Relaxed structures: PbTiO3

Hydrostatic pressure was applied to PbTiO3. The atoms and the lattice relaxed at each pressure.

PbTiO3 (P4mm), at 10 GPa, relaxed in PBEsol (VASP):
{"group": "P4mm", "cell": {"a": 3.85, "c": 3.905}, "sites": [["O", "1b", 0.5, 0.5, 0.0276], ["O", "2c", 0, 0.5, 0.5137], ["Pb", "1a", 0, 0, 0.0757], ["Ti", "1b", 0.5, 0.5, 0.5594]]}

PbTiO3 (P4mm), at 20 GPa, relaxed in PBEsol (VASP) (doubtful):
{"group": "P4mm", "cell": {"a": 3.806, "c": 3.822}, "sites": [["O", "1b", 0.5, 0.5, 0.0346], ["O", "2c", 0, 0.5, 0.524], ["Pb", "1a", 0, 0, 0.0566], ["Ti", "1b", 0.5, 0.5, 0.551]]}

PbTiO3 (P4mm), at 20 GPa, relaxed in PBE (Quantum ESPRESSO):
{"group": "P4mm", "cell": {"a": 3.838, "c": 3.865}, "sites": [["O", "1b", 0.5, 0.5, 0.0319], ["O", "2c", 0, 0.5, 0.5211], ["Pb", "1a", 0, 0, 0.0617], ["Ti", "1b", 0.5, 0.5, 0.5544]]}
